Relaxed structures: C14H12N2O4

In C14H12N2O4, every O atom was replaced by S, Se or Te. Each began in the structure of C14H12N2O4, and the atoms and the lattice relaxed within its symmetry.

C14H12N2O4 (P-1), relaxed in r2SCAN+D3(BJ):
{"group": "P-1", "cell": {"a": 3.767, "b": 8.806, "c": 9.586, "alpha": 109.34, "beta": 95.46, "gamma": 98.55}, "sites": [["C", "2i", 0.0504, 0.495, 0.2126], ["C", "2i", 0.2142, 0.4288, 0.3081], ["C", "2i", 0.2377, 0.056, 0.8465], ["C", "2i", 0.2529, 0.7566, 0.3801], ["C", "2i", 0.4105, 0.5325, 0.447], ["C", "2i", 0.4192, 0.9665, 0.9291], ["C", "2i", 0.4279, 0.7006, 0.4814], ["H", "2i", 0.1042, 0.5834, 0.8951], ["H", "2i", 0.1337, 0.267, 0.8492], ["H", "2i", 0.1807, 0.297, 0.2748], ["H", "2i", 0.2547, 0.8858, 0.4045], ["H", "2i", 0.4091, 0.838, 0.8677], ["H", "2i", 0.4244, 0.2098, 0.4149], ["N", "2i", 0.0684, 0.6563, 0.2474], ["O", "2i", 0.0606, 0.9808, 0.7218], ["O", "2i", 0.2764, 0.2146, 0.9168]]}

C14H12N2O4 (P-1), relaxed in r2SCAN+D4:
{"group": "P-1", "cell": {"a": 3.784, "b": 8.81, "c": 9.629, "alpha": 109.2, "beta": 95.77, "gamma": 98.32}, "sites": [["C", "2i", 0.0511, 0.4962, 0.2136], ["C", "2i", 0.2151, 0.4297, 0.3088], ["C", "2i", 0.2364, 0.0549, 0.8465], ["C", "2i", 0.2521, 0.7569, 0.3804], ["C", "2i", 0.4106, 0.5328, 0.4472], ["C", "2i", 0.4191, 0.966, 0.9294], ["C", "2i", 0.427, 0.7006, 0.4814], ["H", "2i", 0.1025, 0.5818, 0.8938], ["H", "2i", 0.1316, 0.2657, 0.8486], ["H", "2i", 0.1823, 0.2981, 0.2755], ["H", "2i", 0.2534, 0.886, 0.4047], ["H", "2i", 0.4082, 0.8376, 0.8683], ["H", "2i", 0.4261, 0.2103, 0.4152], ["N", "2i", 0.068, 0.6573, 0.2483], ["O", "2i", 0.0598, 0.9802, 0.7223], ["O", "2i", 0.2744, 0.2131, 0.9161]]}

C14H12N2S4 (P-1), relaxed in rVV10:
{"group": "P-1", "cell": {"a": 4.476, "b": 8.922, "c": 9.155, "alpha": 76.88, "beta": 89.1, "gamma": 80.91}, "sites": [["C", "2i", 0.1184, 0.4709, 0.4514], ["C", "2i", 0.2116, 0.081, 0.1337], ["C", "2i", 0.2155, 0.5711, 0.3226], ["C", "2i", 0.2574, 0.3138, 0.4847], ["C", "2i", 0.4385, 0.5134, 0.2345], ["C", "2i", 0.447, 0.9824, 0.0707], ["C", "2i", 0.4786, 0.2611, 0.3926], ["H", "2i", 0.1248, 0.6949, 0.2902], ["H", "2i", 0.1973, 0.2292, 0.5817], ["H", "2i", 0.267, 0.6804, 0.7991], ["H", "2i", 0.4029, 0.858, 0.5875], ["H", "2i", 0.4594, 0.1284, 0.8547], ["H", "2i", 0.4743, 0.4147, 0.8647], ["N", "2i", 0.4363, 0.639, 0.7289], ["S", "2i", 0.0726, 0.2666, 0.0374], ["S", "2i", 0.0904, 0.0008, 0.3075]]}

C14H12N2S4 (P-1), relaxed in r2SCAN+D4:
{"group": "P-1", "cell": {"a": 4.409, "b": 8.953, "c": 9.316, "alpha": 76.47, "beta": 88.47, "gamma": 79.99}, "sites": [["C", "2i", 0.119, 0.47, 0.4518], ["C", "2i", 0.2132, 0.0808, 0.1342], ["C", "2i", 0.2152, 0.5682, 0.3244], ["C", "2i", 0.258, 0.313, 0.4848], ["C", "2i", 0.4384, 0.5085, 0.2373], ["C", "2i", 0.4474, 0.9815, 0.0693], ["C", "2i", 0.4797, 0.2588, 0.3935], ["H", "2i", 0.1243, 0.6917, 0.292], ["H", "2i", 0.1985, 0.2297, 0.5807], ["H", "2i", 0.266, 0.6856, 0.796], ["H", "2i", 0.4019, 0.8603, 0.5872], ["H", "2i", 0.4597, 0.1308, 0.8598], ["H", "2i", 0.4758, 0.4213, 0.8612], ["N", "2i", 0.4359, 0.6433, 0.7263], ["S", "2i", 0.0718, 0.266, 0.042], ["S", "2i", 0.0974, 0.0003, 0.3049]]}

C14H12N2Se4 (P-1), relaxed in rVV10:
{"group": "P-1", "cell": {"a": 3.201, "b": 9.394, "c": 12.664, "alpha": 69.73, "beta": 87.82, "gamma": 87.3}, "sites": [["C", "2i", 0.0103, 0.7881, 0.5241], ["C", "2i", 0.017, 0.9273, 0.5452], ["C", "2i", 0.0509, 0.651, 0.61], ["C", "2i", 0.0554, 0.9149, 0.6599], ["C", "2i", 0.0966, 0.775, 0.7434], ["C", "2i", 0.4702, 0.1924, 0.8844], ["C", "2i", 0.4975, 0.9632, 0.0589], ["H", "2i", 0.0268, 0.2127, 0.5607], ["H", "2i", 0.0499, 0.5415, 0.5987], ["H", "2i", 0.0599, 0.0147, 0.6848], ["H", "2i", 0.133, 0.7599, 0.8319], ["H", "2i", 0.1472, 0.5416, 0.7814], ["H", "2i", 0.4642, 0.0355, 0.1106], ["N", "2i", 0.0949, 0.6453, 0.718], ["Se", "2i", 0.4184, 0.3392, 0.9577], ["Se", "2i", 0.4896, 0.2664, 0.7243]]}

C14H12N2Se4 (P-1), relaxed in r2SCAN+D4:
{"group": "P-1", "cell": {"a": 3.153, "b": 9.358, "c": 12.71, "alpha": 69.27, "beta": 87.73, "gamma": 87.36}, "sites": [["C", "2i", 0.0078, 0.7892, 0.5219], ["C", "2i", 0.0161, 0.9266, 0.5444], ["C", "2i", 0.0459, 0.6507, 0.6063], ["C", "2i", 0.054, 0.9106, 0.6587], ["C", "2i", 0.0925, 0.7693, 0.7404], ["C", "2i", 0.4695, 0.1926, 0.8844], ["C", "2i", 0.4978, 0.9635, 0.0584], ["H", "2i", 0.0283, 0.2093, 0.5627], ["H", "2i", 0.0433, 0.5424, 0.5939], ["H", "2i", 0.0598, 0.0087, 0.6848], ["H", "2i", 0.1279, 0.7516, 0.8286], ["H", "2i", 0.1374, 0.5371, 0.7758], ["H", "2i", 0.4648, 0.0356, 0.1093], ["N", "2i", 0.0887, 0.6417, 0.7138], ["Se", "2i", 0.4194, 0.3377, 0.9557], ["Se", "2i", 0.4878, 0.2655, 0.7269]]}
